Relaxed structures: SnBiSbTe4

One point defect at a time was put into SnBiSbTe4: Sb-on-Sn antisite; Bi-on-Sn antisite. The perfect cell has 28 atoms. Its lattice was held, and the atoms relaxed.

SnBiSbTe4 (R3m), relaxed in rev-vdW-DF2 (VASP):
{"group": "R3m", "cell": {"a": 4.404, "c": 41.731}, "sites": [["Bi", "3a", 0, 0, 0.4269], ["Sb", "3a", 0, 0, 0.5736], ["Sn", "3a", 0, 0, 0.9988], ["Te", "3a", 0, 0, 0.1353], ["Te", "3a", 0, 0, 0.2873], ["Te", "3a", 0, 0, 0.7109], ["Te", "3a", 0, 0, 0.8672]]}

A neutral Sb-on-Sn antisite in SnBiSbTe4 (R3m), 28-atom cell, relaxed in rev-vdW-DF2 (VASP):
{"group": "R3m", "cell": {"a": 8.808, "c": 41.731}, "sites": [["Bi", "3a", 0, 0, 0.427], ["Bi", "9b", 0.1668, 0.3336, 0.7602], ["Sb", "3a", 0, 0, 0.573], ["Sb", "3a", 0, 0, 0.998], ["Sb", "9b", 0.1667, 0.3333, 0.9071], ["Sn", "9b", 0.0004, 0.5002, 0.9991], ["Te", "3a", 0, 0, 0.1356], ["Te", "3a", 0, 0, 0.2873], ["Te", "3a", 0, 0, 0.711], ["Te", "3a", 0, 0, 0.8671], ["Te", "9b", 0.0011, 0.5006, 0.8675], ["Te", "9b", 0.0034, 0.5017, 0.7101], ["Te", "9b", 0.1668, 0.3336, 0.4684], ["Te", "9b", 0.1677, 0.3354, 0.6213]]}

A neutral Bi-on-Sn antisite in SnBiSbTe4 (R3m), 28-atom cell, relaxed in rev-vdW-DF2 (VASP):
{"group": "R3m", "cell": {"a": 8.808, "c": 41.731}, "sites": [["Bi", "3a", 0, 0, 0.4286], ["Bi", "3a", 0, 0, 0.9984], ["Bi", "9b", 0.0001, 0.5, 0.4269], ["Sb", "3a", 0, 0, 0.5718], ["Sb", "9b", 0.1669, 0.3338, 0.907], ["Sn", "9b", 0, 0.5, 0.9989], ["Te", "3a", 0, 0, 0.1354], ["Te", "3a", 0, 0, 0.2873], ["Te", "3a", 0, 0, 0.7109], ["Te", "3a", 0, 0, 0.8672], ["Te", "9b", 0.0025, 0.5013, 0.2873], ["Te", "9b", 0.0025, 0.5013, 0.867], ["Te", "9b", 0.1675, 0.335, 0.0442], ["Te", "9b", 0.1678, 0.3357, 0.4689]]}
